Relaxed structures: LuTaO4

In LuTaO4, one Lu atom in 4 was replaced by Sc or La. All runs used one cell of 24 atoms, in which the atoms and the lattice relaxed.

Sc substituting for Lu in LuTaO4 (P2/c), 1 in 4, relaxed in PBE (VASP) (doubtful: this method may have relaxed the cell to another structure than the given one):
24
Lattice="-4.5828 0 -5.3382 5.3328 0 -5.0887 4.9578 -5.7721 0.1248" pbc="T T T"
Ta 3.135 -3.904 -9.061
Lu 0.663 -1.092 -9.08
O 4.382 -5.076 -8.212
O 4.111 -2.286 -8.019
O 1.941 -3.436 -7.533
O 1.712 -0.644 -7.208
Ta 2.969 -1.864 -6.453
Sc 5.427 -4.703 -6.392
O -0.774 -0.644 -5.826
O 4.186 -0.664 -5.625
O -1.003 -3.436 -5.5
O 3.962 -3.506 -5.427
O 1.789 -2.338 -4.906
O 6.742 -2.286 -4.765
O 1.526 -5.124 -4.645
O 6.471 -5.076 -4.572
Lu 0.274 -1.092 -3.954
Ta 2.76 -3.92 -3.848
O 3.994 -5.124 -3.05
O 3.732 -2.338 -2.79
O 1.558 -3.506 -2.268
O 1.334 -0.664 -2.071
Lu 5.052 -4.674 -1.179
Ta 2.551 -1.864 -1.242

La substituting for Lu in LuTaO4 (P2/c), 1 in 4, relaxed in PBE (VASP) (doubtful: this method may have relaxed the cell to another structure than the given one):
24
Lattice="-4.6022 0 -5.3201 5.5918 0 -5.2748 5.097 -5.6963 0.0227" pbc="T T T"
Lu 0.804 -1.206 -9.368
Ta 3.414 -3.901 -9.259
O 4.649 -5.171 -8.594
O 4.446 -2.403 -8.088
O 2.225 -3.428 -7.704
O 1.952 -0.648 -7.54
La 5.715 -4.431 -6.599
Ta 3.123 -1.805 -6.639
O 4.398 -0.586 -5.906
O -0.715 -0.648 -5.704
O -0.988 -3.428 -5.54
O 4.177 -3.188 -5.317
O 1.856 -2.317 -5.181
O 6.985 -2.403 -5.11
O 1.684 -5.069 -4.763
O 6.782 -5.171 -4.604
Ta 2.92 -3.871 -3.962
Lu 0.433 -1.206 -3.876
O 4.155 -5.069 -3.161
O 3.983 -2.317 -2.743
O 1.662 -3.188 -2.607
O 1.442 -0.586 -2.018
Lu 5.221 -4.509 -1.302
Ta 2.716 -1.805 -1.285
